Crystal record: MnRu3Ir2 (P2/m)

This crystal was built from MnIr5 (P2/m) by replacing 60% of the Ir by Ru in an ordered pattern.

Method
PBEsol: plane-wave DFT (GPAW), gave the structure
PET-OMat-S: machine-learned potential, relaxed for itself
r2SCAN: meta-GGA DFT (VASP), at the PBEsol geometry
TASK: meta-GGA DFT (VASP), at the PBEsol geometry

Computing times, on virtual CPUs of a shared Intel Xeon server
Method | k-points | One run
PBEsol (GPAW) | 7×13×5 | 7.4 min on 8 CPUs
r2SCAN (VASP) | 7×13×5 | not given
TASK (VASP) | 7×13×5 | not given
PET-OMat-S | n/a | under 1 s on 1 CPU
PBEsol+DMFT (w2dynamics) | 14×8×6 | not given
One run is the wall time to compute the 6-atom cell from scratch, at fixed geometry with those k-points, plus any analysis of its bands, orbitals and charges, which differs between methods. DMFT's k-points and times are for primitive cells, which can have fewer atoms, and one run covers its bands and all the iterations of its loop.

The formation energy's elemental references include antiferromagnetic fcc Mn. TASK is a meta-GGA for band gaps, whose exchange depends strongly on the kinetic energy density, with LDA correlation. The density of states is a broadened average over interpolated bands, and can be 20% or more from the value at the Fermi level itself. The spins were started parallel, and another order may lie lower.

Structure
The crystal is monoclinic (P2/m). Its primitive cell in extended XYZ format, in Å:
6
Lattice="4.6051 0 0.0216 0 2.6621 0 -0.0207 0 6.4835" pbc="T T T"
Mn 0 0 0
Ru 2.303 1.331 0.011
Ru 0.747 1.331 2.111
Ru 3.837 1.331 4.394
Ir 1.502 0 4.355
Ir 3.083 0 2.15

Stability
At 0 K, PET-OMat-S finds no imaginary vibration in a supercell of 48 atoms. Its PBEsol energy of mixing from MnIr5 and MnRu5 in the P2/m structure is −41 meV/atom.

Properties
Formation energy (eV/atom): PBEsol gives −0.002, PET-OMat-S gives −0.006
Spin moment per atom (μB): PBEsol gives 0.21, r2SCAN gives 0.31, TASK gives 0.34
Volume per atom (Å³): PBEsol gives 13.25, PET-OMat-S gives 13.68
Bulk modulus (GPa): PET-OMat-S gives 230
Density of states within 0.4 eV of E_F (states/eV per atom): PBEsol gives 1.01, r2SCAN gives 0.87, TASK gives 0.84

It has no band gap in PBEsol, and the states at the Fermi level are mainly Ru d, Ir d and Mn d. Dynamical mean-field theory (PBEsol+DMFT in w2dynamics; U = 6 eV and J = 0.76 eV on Mn d; U = 4.7 eV and J = 0.62 eV on Ru d) describes the paramagnet at 600 K. Such results depend on U and J. The paramagnet is a metal whose quasiparticles are damped, so its mass enhancement is rough. It has a mass enhancement of 2.0 and unscreened d moments of up to 1.6 μB.